Relaxed structures: SrSnO3

A uniaxial stress strained SrSnO3 along [111]. Positive strain is tensile. The atoms and the rest of the lattice relaxed, so that the only stress is the imposed one.

SrSnO3 (Pm-3m), relaxed in TPSS (VASP):
{"group": "Pm-3m", "cell": {"a": 4.088}, "sites": [["O", "3d", 0, 0, 0.5], ["Sn", "1a", 0, 0, 0], ["Sr", "1b", 0.5, 0.5, 0.5]]}

SrSnO3 (Pm-3m), -2% uniaxial strain along [111], relaxed in PBE (VASP):
{"group": "R-3m", "cell": {"a": 5.846, "c": 6.98}, "sites": [["O", "9d", 0, 0.5, 0.5], ["Sn", "3a", 0, 0, 0], ["Sr", "3b", 0, 0, 0.5]]}

SrSnO3 (Pm-3m), -2% uniaxial strain along [111], relaxed in PBEsol (Quantum ESPRESSO):
{"group": "R-3m", "cell": {"a": 5.776, "c": 6.894}, "sites": [["O", "9d", 0, 0.5, 0.5], ["Sn", "3a", 0, 0, 0], ["Sr", "3b", 0, 0, 0.5]]}

SrSnO3 (Pm-3m), -2% uniaxial strain along [111], relaxed in TPSS (VASP):
{"group": "R-3m", "cell": {"a": 5.813, "c": 6.939}, "sites": [["O", "9d", 0, 0.5, 0.5], ["Sn", "3a", 0, 0, 0], ["Sr", "3b", 0, 0, 0.5]]}

SrSnO3 (Pm-3m), -1% uniaxial strain along [111], relaxed in PBE (VASP):
{"group": "R-3m", "cell": {"a": 5.831, "c": 7.051}, "sites": [["O", "9d", 0, 0.5, 0.5], ["Sn", "3a", 0, 0, 0], ["Sr", "3b", 0, 0, 0.5]]}

SrSnO3 (Pm-3m), -1% uniaxial strain along [111], relaxed in PBEsol (Quantum ESPRESSO):
{"group": "R-3m", "cell": {"a": 5.76, "c": 6.965}, "sites": [["O", "9d", 0, 0.5, 0.5], ["Sn", "3a", 0, 0, 0], ["Sr", "3b", 0, 0, 0.5]]}

SrSnO3 (Pm-3m), -1% uniaxial strain along [111], relaxed in TPSS (VASP):
{"group": "R-3m", "cell": {"a": 5.797, "c": 7.01}, "sites": [["O", "9d", 0, 0.5, 0.5], ["Sn", "3a", 0, 0, 0], ["Sr", "3b", 0, 0, 0.5]]}

SrSnO3 (Pm-3m), +1% uniaxial strain along [111], relaxed in PBE (VASP):
{"group": "R-3m", "cell": {"a": 5.8, "c": 7.193}, "sites": [["O", "9d", 0, 0.5, 0.5], ["Sn", "3a", 0, 0, 0], ["Sr", "3b", 0, 0, 0.5]]}

SrSnO3 (Pm-3m), +1% uniaxial strain along [111], relaxed in PBEsol (Quantum ESPRESSO):
{"group": "R-3m", "cell": {"a": 5.728, "c": 7.105}, "sites": [["O", "9d", 0, 0.5, 0.5], ["Sn", "3a", 0, 0, 0], ["Sr", "3b", 0, 0, 0.5]]}

SrSnO3 (Pm-3m), +1% uniaxial strain along [111], relaxed in TPSS (VASP):
{"group": "R-3m", "cell": {"a": 5.766, "c": 7.151}, "sites": [["O", "9d", 0, 0.5, 0.5], ["Sn", "3a", 0, 0, 0], ["Sr", "3b", 0, 0, 0.5]]}

SrSnO3 (Pm-3m), +2% uniaxial strain along [111], relaxed in PBE (VASP):
{"group": "R-3m", "cell": {"a": 5.785, "c": 7.265}, "sites": [["O", "9d", 0, 0.5, 0.5], ["Sn", "3a", 0, 0, 0], ["Sr", "3b", 0, 0, 0.5]]}

SrSnO3 (Pm-3m), +2% uniaxial strain along [111], relaxed in PBEsol (Quantum ESPRESSO):
{"group": "R-3m", "cell": {"a": 5.713, "c": 7.176}, "sites": [["O", "9d", 0, 0.5, 0.5], ["Sn", "3a", 0, 0, 0], ["Sr", "3b", 0, 0, 0.5]]}

SrSnO3 (Pm-3m), +2% uniaxial strain along [111], relaxed in TPSS (VASP):
{"group": "R-3m", "cell": {"a": 5.75, "c": 7.222}, "sites": [["O", "9d", 0, 0.5, 0.5], ["Sn", "3a", 0, 0, 0], ["Sr", "3b", 0, 0, 0.5]]}

SrSnO3 (Pm-3m), +2% uniaxial strain along [111], other dimensions held, relaxed in PBE (VASP):
{"group": "R-3m", "cell": {"a": 5.815, "c": 7.265}, "sites": [["O", "9d", 0, 0.5, 0.5], ["Sn", "3a", 0, 0, 0], ["Sr", "3b", 0, 0, 0.5]]}

SrSnO3 (Pm-3m), +2% uniaxial strain along [111], other dimensions held, relaxed in PBEsol (Quantum ESPRESSO):
{"group": "R-3m", "cell": {"a": 5.744, "c": 7.176}, "sites": [["O", "9d", 0, 0.5, 0.5], ["Sn", "3a", 0, 0, 0], ["Sr", "3b", 0, 0, 0.5]]}

SrSnO3 (Pm-3m), +2% uniaxial strain along [111], other dimensions held, relaxed in TPSS (VASP):
{"group": "R-3m", "cell": {"a": 5.781, "c": 7.222}, "sites": [["O", "9d", 0, 0.5, 0.5], ["Sn", "3a", 0, 0, 0], ["Sr", "3b", 0, 0, 0.5]]}
